Relaxed structures: Ga2Al2N3P

In Ga2Al2N3P, every P atom was replaced by As or Sb. Each began in the structure of Ga2Al2N3P, and the atoms and the lattice relaxed within its symmetry.

Ga2Al2N3As (Cmm2), relaxed in r2SCAN:
{"group": "Cmm2", "cell": {"a": 6.674, "b": 6.785, "c": 4.731}, "sites": [["Al", "4e", 0, 0.2771, 0.5264], ["As", "2a", 0, 0, 0.2555], ["Ga", "4d", 0.2271, 0.5, 0.9758], ["N", "2b", 0, 0.5, 0.2664], ["N", "4c", 0.25, 0.25, 0.7368]]}

Ga2Al2N3As (Cmm2), relaxed in PBEsol:
{"group": "Cmm2", "cell": {"a": 6.675, "b": 6.791, "c": 4.726}, "sites": [["Al", "4e", 0, 0.2779, 0.5272], ["As", "2a", 0, 0, 0.2561], ["Ga", "4d", 0.2265, 0.5, 0.9749], ["N", "2b", 0, 0.5, 0.2653], ["N", "4c", 0.25, 0.25, 0.7373]]}

Ga2Al2N3Sb (Cmm2), relaxed in r2SCAN:
{"group": "Cmm2", "cell": {"a": 6.751, "b": 7.052, "c": 4.885}, "sites": [["Al", "4e", 0, 0.2883, 0.5371], ["Ga", "4d", 0.2143, 0.5, 0.9602], ["N", "2b", 0, 0.5, 0.2775], ["N", "4c", 0.25, 0.25, 0.7351], ["Sb", "2a", 0, 0, 0.2578]]}

Ga2Al2N3Sb (Cmm2), relaxed in PBEsol:
{"group": "Cmm2", "cell": {"a": 6.701, "b": 7.064, "c": 4.896}, "sites": [["Al", "4e", 0, 0.2899, 0.5373], ["Ga", "4d", 0.2141, 0.5, 0.9574], ["N", "2b", 0, 0.5, 0.2756], ["N", "4c", 0.25, 0.25, 0.7369], ["Sb", "2a", 0, 0, 0.2613]]}

Ga2Al2N3As (Cmm2), held on the lattice of Ga2Al2N3P, relaxed in r2SCAN:
{"group": "Cmm2", "cell": {"a": 6.612, "b": 6.7, "c": 4.682}, "sites": [["Al", "4e", 0, 0.2771, 0.527], ["As", "2a", 0, 0, 0.2547], ["Ga", "4d", 0.2263, 0.5, 0.9756], ["N", "2b", 0, 0.5, 0.266], ["N", "4c", 0.25, 0.25, 0.737]]}

Ga2Al2N3As (Cmm2), held on the lattice of Ga2Al2N3P, relaxed in PBEsol:
{"group": "Cmm2", "cell": {"a": 6.616, "b": 6.702, "c": 4.677}, "sites": [["Al", "4e", 0, 0.2779, 0.5279], ["As", "2a", 0, 0, 0.2549], ["Ga", "4d", 0.2256, 0.5, 0.9747], ["N", "2b", 0, 0.5, 0.265], ["N", "4c", 0.25, 0.25, 0.7374]]}
